Relaxed structures: W3Ge2Si4

Films of W3Ge2Si4 with (010) faces were cut to different thicknesses. Each has the bulk's composition, and bare surfaces. Indices refer to the conventional cell of the ordered crystal (Fmm2). On the tetragonal axes of the simpler crystal in which Si and Ge aren't told apart, (010) is of the type {110}. The in-plane lattice was held at the bulk's, and all atoms relaxed.

The (010) surface of W3Ge2Si4 (Fmm2), 6.9 Å film, relaxed in PBEsol (VASP):
9
Lattice="4.5815 0 0 -2.2907 3.97 0 0 0 17.5979" pbc="T T F"
Ge 0 2.59 6.281
Si 0 0.02 6.583
W 2.291 1.326 6.691
Si 2.291 0.018 8.799
W 0 1.372 8.799
Si 2.291 2.648 8.799
W 2.291 1.326 10.907
Si 0 0.02 11.015
Ge 0 2.59 11.317

The (010) surface of W3Ge2Si4 (Fmm2), 13.8 Å film, relaxed in PBEsol (VASP):
18
Lattice="4.5815 0 0 -2.2907 3.97 0 0 0 24.4749" pbc="T T F"
Ge 0 2.584 6.298
Si 0 0.026 6.578
W 2.291 1.317 6.658
Si 2.291 0.014 8.76
W 0 1.318 8.833
Si 2.291 2.628 8.79
Si 0 0.029 11.05
W 2.291 1.327 11.085
Ge 0 2.667 11.101
Si 2.291 0.029 13.425
W 0 1.327 13.39
Ge 2.291 2.667 13.373
W 2.291 1.318 15.641
Si 0 0.014 15.715
Si 0 2.628 15.685
W 0 1.317 17.817
Si 2.291 0.026 17.897
Ge 2.291 2.584 18.176

The (010) surface of W3Ge2Si4 (Fmm2), 20.6 Å film, relaxed in PBEsol (VASP):
27
Lattice="4.5815 0 0 -2.2907 3.97 0 0 0 31.3518" pbc="T T F"
Ge 0 2.579 6.305
Si 0 0.02 6.581
W 2.291 1.311 6.664
Si 2.291 0.007 8.761
W 0 1.312 8.841
Si 2.291 2.625 8.791
Si 0 0.023 11.048
W 2.291 1.323 11.091
Ge 0 2.661 11.098
Si 2.291 0.032 13.412
W 0 1.327 13.405
Ge 2.291 2.659 13.372
Si 0 0.031 15.676
W 2.291 1.304 15.676
Si 0 2.635 15.676
Si 2.291 0.032 17.94
W 0 1.327 17.946
Ge 2.291 2.659 17.98
Si 0 0.023 20.304
W 2.291 1.323 20.26
Ge 0 2.661 20.254
W 0 1.312 22.511
Si 2.291 0.007 22.59
Si 2.291 2.625 22.561
W 2.291 1.311 24.688
Si 0 0.02 24.771
Ge 0 2.579 25.047
